Relaxed structures: YbNi2B2C

Films of YbNi2B2C with (100) faces were cut to different thicknesses. Each has the bulk's composition, and bare surfaces. The in-plane lattice was held at the bulk's, and all atoms relaxed.

The (100) surface of YbNi2B2C (I4/mmm), 3.5 Å film, relaxed in r2SCAN:
12
Lattice="10.356 0 0 0 3.4954 0 0 0 14.7352" pbc="T T F"
C 0 1.748 6.542
Ni 2.426 0 6.586
Ni 7.93 0 6.586
Yb 5.178 1.748 6.576
B 1.448 1.748 6.659
B 8.908 1.748 6.659
B 3.73 0 8.076
B 6.626 0 8.076
Ni 2.752 1.748 8.149
Ni 7.604 1.748 8.149
Yb 0 0 8.159
C 5.178 0 8.193

The (100) surface of YbNi2B2C (I4/mmm), 3.5 Å film, relaxed in PBEsol:
12
Lattice="10.3289 0 0 0 3.4707 0 0 0 14.7352" pbc="T T F"
C 0 1.735 6.5
Ni 2.443 0 6.579
Ni 7.886 0 6.579
B 1.453 1.735 6.629
Yb 5.164 1.735 6.642
B 8.876 1.735 6.629
Yb 0 0 8.093
B 3.712 0 8.106
B 6.617 0 8.106
C 5.164 0 8.235
Ni 2.722 1.735 8.156
Ni 7.607 1.735 8.156

The (100) surface of YbNi2B2C (I4/mmm), 5.2 Å film, relaxed in r2SCAN:
18
Lattice="10.356 0 0 0 3.4954 0 0 0 16.4704" pbc="T T F"
C 0 1.748 6.377
Yb 5.178 1.748 6.54
Ni 2.464 0 6.605
Ni 7.892 0 6.605
B 1.428 1.748 6.577
B 8.928 1.748 6.577
Yb 0 0 8.235
B 3.681 0 8.235
C 5.178 0 8.235
B 6.675 0 8.235
Ni 2.597 1.748 8.235
Ni 7.759 1.748 8.235
Ni 2.464 0 9.866
Ni 7.892 0 9.866
B 1.428 1.748 9.893
Yb 5.178 1.748 9.931
B 8.928 1.748 9.893
C 0 1.748 10.093

The (100) surface of YbNi2B2C (I4/mmm), 5.2 Å film, relaxed in PBEsol:
18
Lattice="10.3289 0 0 0 3.4707 0 0 0 16.4704" pbc="T T F"
C 0 1.735 6.39
Ni 2.466 0 6.599
Ni 7.863 0 6.599
B 1.433 1.735 6.583
Yb 5.164 1.735 6.559
B 8.896 1.735 6.583
Yb 0 0 8.235
B 3.666 0 8.235
C 5.164 0 8.235
B 6.663 0 8.235
Ni 2.596 1.735 8.235
Ni 7.733 1.735 8.235
Ni 2.466 0 9.871
Ni 7.863 0 9.871
B 1.433 1.735 9.887
Yb 5.164 1.735 9.911
B 8.896 1.735 9.887
C 0 1.735 10.08

The (100) surface of YbNi2B2C (I4/mmm), 6.9 Å film, relaxed in r2SCAN:
24
Lattice="10.356 0 0 0 3.4954 0 0 0 18.2056" pbc="T T F"
C 0 1.748 6.386
Yb 5.178 1.748 6.549
Ni 2.448 0 6.605
Ni 7.908 0 6.605
B 1.43 1.748 6.586
B 8.926 1.748 6.586
Yb 0 0 8.199
B 3.689 0 8.206
C 5.178 0 8.177
B 6.667 0 8.206
Ni 2.586 1.748 8.247
Ni 7.77 1.748 8.247
Ni 2.592 0 9.959
Ni 7.764 0 9.959
C 0 1.748 10.029
B 1.489 1.748 9.999
Yb 5.178 1.748 10.006
B 8.867 1.748 9.999
B 3.748 0 11.619
B 6.608 0 11.619
Ni 2.73 1.748 11.601
Ni 7.626 1.748 11.601
Yb 0 0 11.657
C 5.178 0 11.819

The (100) surface of YbNi2B2C (I4/mmm), 6.9 Å film, relaxed in PBEsol:
24
Lattice="10.3289 0 0 0 3.4707 0 0 0 18.2056" pbc="T T F"
C 0 1.735 6.395
Ni 2.454 0 6.603
Ni 7.875 0 6.603
B 1.436 1.735 6.589
Yb 5.164 1.735 6.596
B 8.893 1.735 6.589
Yb 0 0 8.183
B 3.673 0 8.217
C 5.164 0 8.211
B 6.655 0 8.217
Ni 2.583 1.735 8.248
Ni 7.746 1.735 8.248
Ni 2.581 0 9.958
Ni 7.747 0 9.958
C 0 1.735 9.995
B 1.491 1.735 9.988
Yb 5.164 1.735 10.022
B 8.838 1.735 9.988
Yb 0 0 11.61
B 3.729 0 11.617
B 6.6 0 11.617
Ni 2.71 1.735 11.603
Ni 7.619 1.735 11.603
C 5.164 0 11.811
